Relaxed structures: TaSnSSe3

The amount of Bi in a sheet of TaSnSSe3 was varied, by putting it in place of one Se atom (next to 1 Sn and 2 Ta) in cells of 48, 24 and 12 atoms. In each cell the atoms and the in-plane lattice relaxed.

A sheet of TaSnSSe3, relaxed in r2SCAN (our DFT code):
6
Lattice="3.6569 0 0 0 6.7331 0 0 0 16.1864" pbc="T T F"
Se 1.828 5.376 6.539
Se 0 2.38 6.61
Sn 0 0.024 7.938
Ta 1.828 3.359 8.289
S 0 4.44 9.488
Se 1.828 1.254 9.642

A sheet of TaSnSSe3, relaxed in PBEsol (our DFT code):
6
Lattice="3.5927 0 0 0 6.6959 0 0 0 16.1864" pbc="T T F"
Se 1.796 5.302 6.524
Se 0 2.391 6.609
Sn 0 0.03 7.917
Ta 1.796 3.344 8.308
S 0 4.439 9.507
Se 1.796 1.233 9.643

A sheet of TaSnSSe3, relaxed in vdW-DF3-opt1 (Quantum ESPRESSO):
6
Lattice="3.6116 0 0 0 6.7259 0 0 0 16.1864" pbc="T T F"
Se 1.806 5.321 6.512
Se 0 2.408 6.605
Sn 0 0.031 7.901
Ta 1.806 3.356 8.32
S 0 4.451 9.514
Se 1.806 1.248 9.655

Bi substituting for Se (next to 1 Sn and 2 Ta) in a sheet of TaSnSSe3, 4.17% Bi, relaxed in r2SCAN (our DFT code):
48
Lattice="7.3465 13.5839 0 -14.693 0 0 0 0 16.1864" pbc="T T F"
Bi 0 2.916 6.098
Se -5.433 12.237 6.435
Se 5.433 12.237 6.435
Se -7.347 2.279 6.495
Se -9.268 5.326 6.479
Se -5.425 5.326 6.479
Se -1.81 12.284 6.55
Se 1.81 12.284 6.55
Se -11.153 2.312 6.622
Se -3.54 2.312 6.622
Se -1.76 5.105 6.636
Se 1.76 5.105 6.636
Se -7.347 9.228 6.556
Se -3.6 9.223 6.632
Se 3.6 9.223 6.632
Se 0 9.162 6.737
Sn 0 -0.001 7.819
Sn -7.347 6.765 7.932
Sn -3.664 13.569 7.928
Sn 3.664 13.569 7.928
Sn -7.347 0.014 7.97
Ta -9.116 3.428 8.063
Ta -5.577 3.428 8.063
Sn -3.682 6.919 8.113
Sn 3.682 6.919 8.113
Sn 0 6.804 8.215
Ta -9.17 10.196 8.184
Ta -5.523 10.196 8.184
Ta -1.827 10.171 8.352
Ta 1.827 10.171 8.352
Ta -12.668 3.415 8.529
Ta -2.025 3.415 8.529
S -7.347 4.405 9.422
S -3.712 11.345 9.423
S 3.712 11.345 9.423
S -7.346 11.369 9.352
Se -9.185 1.18 9.529
Se -5.508 1.18 9.529
S 0 11.348 9.49
Se -12.845 1.165 9.609
Se -1.848 1.165 9.609
S 0 4.217 9.608
S -10.843 4.412 9.582
S -3.85 4.412 9.582
Se -9.156 8.203 9.657
Se -5.537 8.203 9.657
Se -1.866 8.265 9.859
Se 1.866 8.265 9.859

Bi substituting for Se (next to 1 Sn and 2 Ta) in a sheet of TaSnSSe3, 4.17% Bi, relaxed in PBEsol (our DFT code):
48
Lattice="7.2177 13.442 0 -14.4354 0 0 0 0 16.1864" pbc="T T F"
Bi 0 2.824 6.186
Se -9.117 5.224 6.449
Se -5.318 5.224 6.449
Se -7.218 2.304 6.493
Se -7.218 9.161 6.541
Se -5.4 12.106 6.463
Se -1.794 12.075 6.51
Se 1.794 12.075 6.51
Se 5.4 12.106 6.463
Se -10.977 2.333 6.646
Se -3.459 2.333 6.646
Se -1.754 5.064 6.638
Se 1.754 5.064 6.638
Se -3.564 9.149 6.601
Se 3.564 9.149 6.601
Se 0 9.059 6.694
Sn -7.218 6.693 7.832
Sn -7.218 0.016 7.892
Sn 0 0.021 7.934
Sn -3.599 13.42 7.913
Sn 3.599 13.42 7.913
Sn -3.636 6.832 8.038
Sn 3.636 6.832 8.038
Ta -8.941 3.382 8.146
Ta -5.495 3.382 8.146
Sn 0 6.719 8.134
Ta -9.014 10.077 8.21
Ta -5.422 10.077 8.21
Ta -1.792 10.066 8.338
Ta 1.792 10.066 8.338
Ta -12.423 3.391 8.57
Ta -2.013 3.391 8.57
S -7.218 11.233 9.414
S -3.635 11.214 9.444
S 3.635 11.214 9.444
Se -9.006 1.195 9.535
Se -5.43 1.195 9.535
S -7.218 4.46 9.45
S 0 11.229 9.484
S 0 4.267 9.588
S -10.635 4.451 9.607
S -3.8 4.451 9.607
Se -8.974 8.06 9.636
Se -5.462 8.06 9.636
Se -12.606 1.18 9.678
Se -1.83 1.18 9.678
Se -1.826 8.092 9.787
Se 1.826 8.092 9.787

Bi substituting for Se (next to 1 Sn and 2 Ta) in a sheet of TaSnSSe3, 8.33% Bi, relaxed in r2SCAN (our DFT code):
24
Lattice="7.3048 6.8992 0 -7.3048 6.8992 0 0 0 16.1864" pbc="T T F"
Bi 0 3.427 6.065
Se -5.377 5.228 6.302
Se 5.377 5.228 6.302
Se 0 9.053 6.518
Se -1.845 5.417 6.652
Se 1.845 5.417 6.652
Se -3.908 9.271 6.663
Se 3.908 9.271 6.663
Sn 0 13.46 7.707
Ta -1.788 10.347 7.975
Ta 1.788 10.347 7.975
Sn 0 6.859 8.109
Sn -3.794 7.069 8.302
Sn 3.794 7.069 8.302
Ta -2.039 3.495 8.526
Ta 2.039 3.495 8.526
S 0 11.404 9.315
S 0 4.553 9.517
S -3.893 4.481 9.555
S 3.893 4.481 9.555
Se -1.753 8.206 9.611
Se 1.753 8.206 9.611
Se -5.616 8.349 9.813
Se 5.616 8.349 9.813

Bi substituting for Se (next to 1 Sn and 2 Ta) in a sheet of TaSnSSe3, 8.33% Bi, relaxed in PBEsol (our DFT code):
24
Lattice="7.2019 6.7611 0 -7.2019 6.7611 0 0 0 16.1864" pbc="T T F"
Bi 0 3.107 6.148
Se -5.265 5.226 6.381
Se 5.265 5.226 6.381
Se 0 8.98 6.486
Se -1.83 5.211 6.6
Se 1.83 5.211 6.6
Se -3.795 9.102 6.652
Se 3.795 9.102 6.652
Sn 0 13.393 7.782
Sn 0 6.743 8.001
Ta -1.744 10.164 8.055
Ta 1.744 10.164 8.055
Sn -3.684 6.857 8.201
Sn 3.684 6.857 8.201
Ta -2.016 3.417 8.532
Ta 2.016 3.417 8.532
S 0 11.276 9.36
S 0 4.422 9.498
S -3.816 4.439 9.601
S 3.816 4.439 9.601
Se -1.712 8.065 9.601
Se 1.712 8.065 9.601
Se -5.523 8.073 9.755
Se 5.523 8.073 9.755

Bi substituting for Se (next to 1 Sn and 2 Ta) in a sheet of TaSnSSe3, 16.7% Bi, relaxed in r2SCAN (our DFT code):
12
Lattice="3.6782 6.8889 0 -7.3564 0 0 0 0 16.1864" pbc="T T F"
Bi 0 3.22 5.871
Se -1.853 5.135 6.519
Se 1.853 5.135 6.519
Se -3.678 2.238 6.749
Sn 0 0.659 7.794
Sn 0 6.684 8.121
Ta -5.261 3.432 8.458
Ta -2.096 3.432 8.458
S 0 4.327 9.468
Se -5.578 1.239 9.671
Se -1.778 1.239 9.671
S -3.678 4.595 9.715

Bi substituting for Se (next to 1 Sn and 2 Ta) in a sheet of TaSnSSe3, 16.7% Bi, relaxed in PBEsol (our DFT code):
12
Lattice="3.6117 6.7696 0 -7.2235 0 0 0 0 16.1864" pbc="T T F"
Bi 0 3.033 5.976
Se -1.833 5.078 6.507
Se 1.833 5.078 6.507
Se -3.612 2.215 6.708
Sn 0 0.508 7.883
Sn 0 6.586 8.072
Ta -5.199 3.377 8.437
Ta -2.024 3.377 8.437
S 0 4.28 9.476
S -3.612 4.635 9.596
Se -5.441 1.225 9.708
Se -1.782 1.225 9.708

Bi substituting for Se (next to 1 Sn and 2 Ta) in a sheet of TaSnSSe3, 16.7% Bi, relaxed in vdW-DF3-opt1 (Quantum ESPRESSO):
12
Lattice="3.6276 6.7979 0 -7.2552 0 0 0 0 16.1864" pbc="T T F"
Bi 0 3.053 5.949
Se -1.84 5.091 6.494
Se 1.84 5.091 6.494
Se -3.628 2.222 6.703
Sn 0 0.531 7.874
Sn 0 6.614 8.077
Ta -5.217 3.392 8.441
Ta -2.038 3.392 8.441
S 0 4.289 9.48
S -3.628 4.639 9.622
Se -5.47 1.236 9.72
Se -1.785 1.236 9.72
